Relaxed structures: Mg2HfZr3N6

Films of Mg2HfZr3N6 with (010) faces were cut to different thicknesses. Each has the bulk's composition, and bare surfaces. Indices refer to the conventional cell of the ordered crystal (C2/m). On the hexagonal axes of the simpler crystal in which Mg and Hf aren't told apart, (010) is of the type {11-20}. The in-plane lattice was held at the bulk's, and all atoms relaxed.

Mg2HfZr3N6 (C2/m), relaxed in PBEsol (Quantum ESPRESSO):
{"group": "C2/m", "cell": {"a": 5.502, "b": 9.53, "c": 5.495, "beta": 109.43}, "sites": [["Hf", "2a", 0, 0, 0], ["Mg", "4g", 0, 0.3338, 0], ["N", "4i", 0.2451, 0, 0.7487], ["N", "8j", 0.2477, 0.1647, 0.2486], ["Zr", "2d", 0, 0.5, 0.5], ["Zr", "4h", 0, 0.1695, 0.5]]}

The (010) surface of Mg2HfZr3N6 (C2/m), 4.8 Å film, relaxed in r2SCAN (VASP):
12
Lattice="5.5198 0.0012 0 -1.8406 5.2117 0 0 0 16.2288" pbc="T T F"
Zr 1.84 2.606 6.519
Mg 0 0 6.642
N 3.598 1.379 6.64
N 0.082 3.834 6.64
Zr 2.76 0.001 8.114
N 0.938 1.357 8.114
Hf -0.92 2.606 8.114
N 2.741 3.856 8.114
Mg 0 0 9.587
N 3.598 1.379 9.589
N 0.082 3.834 9.589
Zr 1.84 2.606 9.71

The (010) surface of Mg2HfZr3N6 (C2/m), 4.8 Å film, relaxed in PBEsol (Quantum ESPRESSO):
12
Lattice="5.495 0.0014 0 -1.832 5.1881 0 0 0 16.2288" pbc="T T F"
Zr 1.831 2.595 6.544
Mg 0 0 6.632
N 3.583 1.367 6.638
N 0.08 3.822 6.638
Zr 2.747 0.001 8.114
N 0.949 1.366 8.114
Hf -0.916 2.594 8.114
N 2.714 3.824 8.114
Mg 0 0 9.597
N 3.583 1.367 9.591
N 0.08 3.822 9.591
Zr 1.831 2.595 9.685

The (010) surface of Mg2HfZr3N6 (C2/m), 9.5 Å film, relaxed in r2SCAN (VASP):
24
Lattice="5.5198 0.0012 0 -1.8406 5.2117 0 0 0 20.9922" pbc="T T F"
Mg 0 0 6.621
Zr 1.84 2.606 6.571
N 3.625 1.371 6.653
N 0.055 3.842 6.653
Zr 2.76 0.001 8.001
N 0.93 1.351 8.016
N 2.749 3.862 8.016
Hf -0.92 2.606 8.061
Mg 0 0 9.739
N 3.699 1.299 9.699
N -0.02 3.914 9.699
Zr 1.84 2.606 9.775
Zr 2.76 0.001 11.217
N 0.901 1.308 11.293
Mg -0.92 2.606 11.253
N 2.779 3.905 11.293
Hf 0 0 12.931
N 3.669 1.256 12.977
Zr 1.84 2.606 12.991
N 0.01 3.957 12.977
N 0.975 1.236 14.339
N 2.704 3.976 14.339
Zr 2.76 0.001 14.421
Mg -0.92 2.606 14.371

The (010) surface of Mg2HfZr3N6 (C2/m), 9.5 Å film, relaxed in PBEsol (Quantum ESPRESSO):
24
Lattice="5.495 0.0014 0 -1.832 5.1881 0 0 0 20.9922" pbc="T T F"
Zr 1.831 2.595 6.614
Mg 0 0 6.651
N 3.602 1.363 6.651
N 0.061 3.826 6.651
Zr 2.747 0.001 8.027
N 0.931 1.343 8.036
N 2.732 3.847 8.036
Hf -0.916 2.594 8.085
Mg 0 0 9.739
N 3.681 1.29 9.696
N -0.018 3.899 9.696
Zr 1.831 2.595 9.778
Zr 2.747 0.001 11.214
N 0.898 1.305 11.297
Mg -0.916 2.594 11.253
N 2.764 3.885 11.297
Hf 0 0 12.907
N 3.648 1.253 12.956
Zr 1.831 2.595 12.965
N 0.015 3.937 12.956
N 0.977 1.232 14.342
Mg -0.916 2.594 14.342
N 2.686 3.957 14.342
Zr 2.747 0.001 14.378

The (010) surface of Mg2HfZr3N6 (C2/m), 14.3 Å film, relaxed in r2SCAN (VASP):
36
Lattice="5.5198 0.0012 0 -1.8406 5.2117 0 0 0 25.7556" pbc="T T F"
Mg 0 0 6.607
N 3.624 1.372 6.648
Zr 1.84 2.606 6.558
N 0.056 3.841 6.648
Zr 2.76 0.001 7.989
N 0.929 1.351 7.998
Hf -0.92 2.606 8.048
N 2.75 3.862 7.998
Mg 0 0 9.728
N 3.684 1.303 9.675
N -0.005 3.91 9.675
Zr 1.84 2.606 9.772
Zr 2.76 0.001 11.252
N 0.899 1.284 11.278
Mg -0.92 2.606 11.285
N 2.78 3.929 11.278
Hf 0 0 12.878
N 3.689 1.28 12.878
Zr 1.84 2.606 12.878
N -0.01 3.933 12.878
Zr 2.76 0.001 14.503
N 0.899 1.284 14.477
Mg -0.92 2.606 14.471
N 2.78 3.929 14.477
Mg 0 0 16.028
Zr 1.84 2.606 15.984
N 3.684 1.303 16.08
N -0.005 3.91 16.08
Hf -0.92 2.606 17.708
Zr 2.76 0.001 17.767
N 0.929 1.351 17.758
N 2.75 3.862 17.758
Mg 0 0 19.149
N 3.624 1.372 19.108
N 0.056 3.841 19.108
Zr 1.84 2.606 19.198

The (010) surface of Mg2HfZr3N6 (C2/m), 14.3 Å film, relaxed in PBEsol (Quantum ESPRESSO):
36
Lattice="5.495 0.0014 0 -1.832 5.1881 0 0 0 25.7556" pbc="T T F"
Mg 0 0 6.644
Zr 1.831 2.595 6.613
N 3.603 1.364 6.659
N 0.06 3.826 6.659
Zr 2.747 0.001 8.025
N 0.93 1.344 8.031
N 2.733 3.846 8.031
Hf -0.916 2.594 8.081
Mg 0 0 9.74
N 3.665 1.294 9.688
N -0.002 3.896 9.688
Zr 1.831 2.595 9.784
Zr 2.747 0.001 11.261
N 0.9 1.282 11.29
Mg -0.916 2.594 11.296
N 2.763 3.907 11.29
Hf 0 0 12.878
N 3.665 1.274 12.878
Zr 1.831 2.595 12.878
N -0.002 3.916 12.878
Zr 2.747 0.001 14.494
N 0.9 1.282 14.465
Mg -0.916 2.594 14.46
N 2.763 3.907 14.465
Mg 0 0 16.016
Zr 1.831 2.595 15.971
N 3.665 1.294 16.067
N -0.002 3.896 16.067
Zr 2.747 0.001 17.73
N 0.93 1.344 17.725
Hf -0.916 2.594 17.674
N 2.733 3.846 17.725
Mg 0 0 19.112
N 3.603 1.364 19.097
Zr 1.831 2.595 19.143
N 0.06 3.826 19.097
